Fe3CuN (Pm-3m)

This crystal was built from Co3CuN (Pm-3m) by replacing Co by Fe.

We optimised the atoms and lattice with plane-wave r2SCAN in our DFT code, keeping the symmetry. For comparison we relaxed it with PBEsol (VASP) and the machine-learned potential PET-OMat-S.

Computing times, on virtual CPUs of a shared AMD EPYC server
Method | k-points | One run
r2SCAN (our DFT code) | 9×9×9 | 28 s on 1 CPU
r2SCAN (VASP) | 9×9×9 | not given
PBEsol (VASP) | 9×9×9 | not given
r2SCAN+SOC (VASP) | 9×9×9 | not given
TASK (VASP) | 9×9×9 | not given
rSCAN (VASP) | 9×9×9 | not given
PET-OMat-S | n/a | under 1 s on 1 CPU
PBEsol+DMFT (w2dynamics) | 18×18×18 | not given
One run is the wall time to compute the 5-atom cell from scratch, at fixed geometry with those k-points, plus any analysis of its bands, orbitals and charges, which differs between methods. DMFT's k-points and times are for primitive cells, which can have fewer atoms, and one run covers its bands and all the iterations of its loop.

r2SCAN tends to overstate a metal's moments. Bulk Fe3CuN was computed with parallel spins. At its relaxed geometry under PBEsol, the lower of two antiparallel starts ends about 55 meV per magnetic atom higher, and no other order was tried. That test may not hold for r2SCAN, which finds much larger moments.

The crystal is cubic (Pm-3m). Its primitive cell in POSCAR format:
Fe3CuN
1.0
3.7874 0 0
0 3.7874 0
0 0 3.7874
N Fe Cu
1 3 1
Direct
0.5 0.5 0.5
0 0.5 0.5
0.5 0 0.5
0.5 0.5 0
0 0 0

At 0 K, LDA in our DFT code finds no imaginary vibration at the zone centre.

Formation energy (eV/atom): r2SCAN gives −0.005, PBEsol gives −0.100, PET-OMat-S gives −0.056
Spin moment per atom (μB): r2SCAN gives 1.60, PBEsol gives 0.94
Volume per atom (Å³): r2SCAN gives 10.87, PBEsol gives 10.06, PET-OMat-S gives 10.87
Bulk modulus (GPa): r2SCAN gives 194, PBEsol gives 201, PET-OMat-S gives 98

It has no band gap in r2SCAN, and the states at the Fermi level are mainly Fe d. LDA in our DFT code disagrees on the bulk modulus, giving 269 GPa. The hybrid HSE06 in our DFT code has no result, as its electronic state failed the program's own checks. The hybrid HSE06 in the program VASP has no result, as it failed a test of convergence. Dynamical mean-field theory (PBEsol+DMFT in w2dynamics; U = 7.2 eV and J = 0.82 eV on Fe d; a static U of 6 eV on N p) describes the paramagnet at 600 K. Such results depend on U and J, and some true Mott insulators stay metals. The paramagnet is a metal whose quasiparticles are damped, so its mass enhancement is rough. It has a mass enhancement of 4.4 and unscreened d moments of up to 1.7 μB.